Monoclinic Pb5SnSe4Te2 from first principles

The starting structure is that of PbSe (Pm-3m), with 1/6 of the Pb replaced by Sn and 1/3 of the Se replaced by Te in one ordered arrangement.

PBEsol: plane-wave DFT (Quantum ESPRESSO), gave the structure
HSE06: hybrid DFT (VASP), at the PBEsol geometry
PET-MAD-S 1.6: machine-learned potential, relaxed for itself
r2SCAN: meta-GGA DFT (VASP), relaxed for itself

Computing times, on virtual CPUs of a shared AMD EPYC server
Method | k-points | One run
PBEsol (Quantum ESPRESSO) | 5×8×3 | 7.8 min on 16 CPUs
rMS-RPBEl (VASP) | 5×8×3 | not given
r2SCAN (VASP) | 5×8×3 | not given
HSE06 (VASP) | 6×8×4 | not given
PET-MAD-S 1.6 | n/a | under 1 s on 1 CPU
One run is the wall time to compute the 12-atom cell from scratch, at fixed geometry with those k-points, plus any analysis of its bands, orbitals and charges, which differs between methods. HSE06 (VASP) takes its exact exchange from every second k-point along each axis.

A machine-learned potential finds that this structure, once disturbed, distorts and gains at least 23 meV per atom. The relaxed crystal lies within 0.1 Å of the higher symmetry Pmm2. In a test of crystals so near a higher symmetry, about one in twenty had stopped over 1 meV per atom short of its minimum. HSE06 tends to make a metal's bands too wide and its moments too large, so a GGA is often nearer to measurement. The density of states is a broadened average over interpolated bands, and can be 20% or more from the value at the Fermi level itself.

The crystal is monoclinic (Pm). Its primitive cell in POSCAR format:
Pb5SnSe4Te2
1.0
7.0611 0 -1.448
0 3.953 0
-4.557 0 13.7286
Se Sn Te Pb
4 1 2 5
Direct
0.9892 0.5 0.2878
0.3475 0.5 0.625
0.6634 0.5 0.9621
0.3321 0.5 0.125
0.6545 0 0.6249
0.9988 0.5 0.7906
0.6677 0.5 0.4594
0.9983 0 0.9682
0.3119 0 0.2818
0.0204 0 0.4569
0.3565 0 0.7931
0.6598 0 0.125

At 0 K, PET-MAD-S 1.6 finds it unstable, with imaginary vibration at the zone centre (down to 72i cm⁻¹).

Formation energy (eV/atom): PBEsol gives −0.346, PET-MAD-S 1.6 gives −0.457
Volume per atom (Å³): PBEsol gives 29.76, PET-MAD-S 1.6 gives 31.28, r2SCAN gives 31.13
Density of states within 0.4 eV of E_F (states/eV per atom): PBEsol gives 0.27, HSE06 gives 0.18, r2SCAN gives 0.21

It has no band gap in PBEsol. It has none in HSE06 either.